Na2Cu2ZrSe4 (C2/m)

This crystal was built from Na2Cu2ZrS4 (C2/m) by replacing S by Se.

Our DFT code relaxed the cell in r2SCAN, with our DFT code's soft PAW datasets, plane waves to 500 eV, Gaussian smearing of 0.1 eV. A copy was also relaxed with the hybrid HSE06 (our DFT code), PBEsol (our DFT code) and the machine-learned potential SevenNet-0.

Computing times, on virtual CPUs of a shared AMD EPYC server
Method | k-points | One run
r2SCAN (our DFT code) | 9×5×9 | 3 min on 1 CPU
PBEsol (our DFT code) | 9×5×9 | 2 min on 1 CPU
r2SCAN (our DFT code, second run) | 9×5×9 | 1.7 min on 1 CPU
HLE17 (VASP) | 9×5×9 | not given
SCAN0 (VASP) | 5×3×5 | not given
HSE06 (our DFT code) | 9×5×9 | 57 s on 12 CPUs
SevenNet-0 | n/a | under 1 s on 1 CPU
One run is the wall time to compute the 9-atom cell from scratch, at fixed geometry with those k-points, plus any analysis of its bands, orbitals and charges, which differs between methods.

The crystal is monoclinic (C2/m). Its primitive cell in POSCAR format:
Na2Cu2ZrSe4
1.0
0 3.8751 0
-2.7907 0 6.8371
7.1151 -1.9375 -0.0018
Na Se Cu Zr
2 4 2 1
Direct
0.1368 0.5648 0.2736
0.8632 0.4352 0.7264
0.2048 0.2065 0.4095
0.7952 0.7935 0.5905
0.488 0.2491 0.9761
0.512 0.7509 0.0239
0.3167 0.009 0.6335
0.6833 0.991 0.3665
0 0 0

At 0 K, r2SCAN finds no imaginary vibration at the zone centre, though SevenNet-0 finds almost no stiffness against one strain.

Property | Method and value
Band gap (eV) | r2SCAN gives 0.00, HSE06 gives 0.50, PBEsol gives 0.00
Formation energy (eV/atom) | r2SCAN gives −1.087, HSE06 gives −1.086, PBEsol gives −0.925, SevenNet-0 gives −0.916
Volume per atom (Å³) | r2SCAN gives 20.94, HSE06 gives 21.16, PBEsol gives 20.32, SevenNet-0 gives 21.35
Harmonic-mean electron mass (m_e) | HSE06 gives 0.376
Harmonic-mean hole mass (m_e) | HSE06 gives 0.45
Highest TO phonon at Γ (cm⁻¹) | r2SCAN gives 227, HSE06 gives 227, PBEsol gives 229, SevenNet-0 gives 188

It has no band gap in r2SCAN. SCAN0 typically makes a semiconductor's gap 0.7 eV too wide. The hybrid SCAN0 in the program VASP disagrees on the band gap, giving 1.25 eV.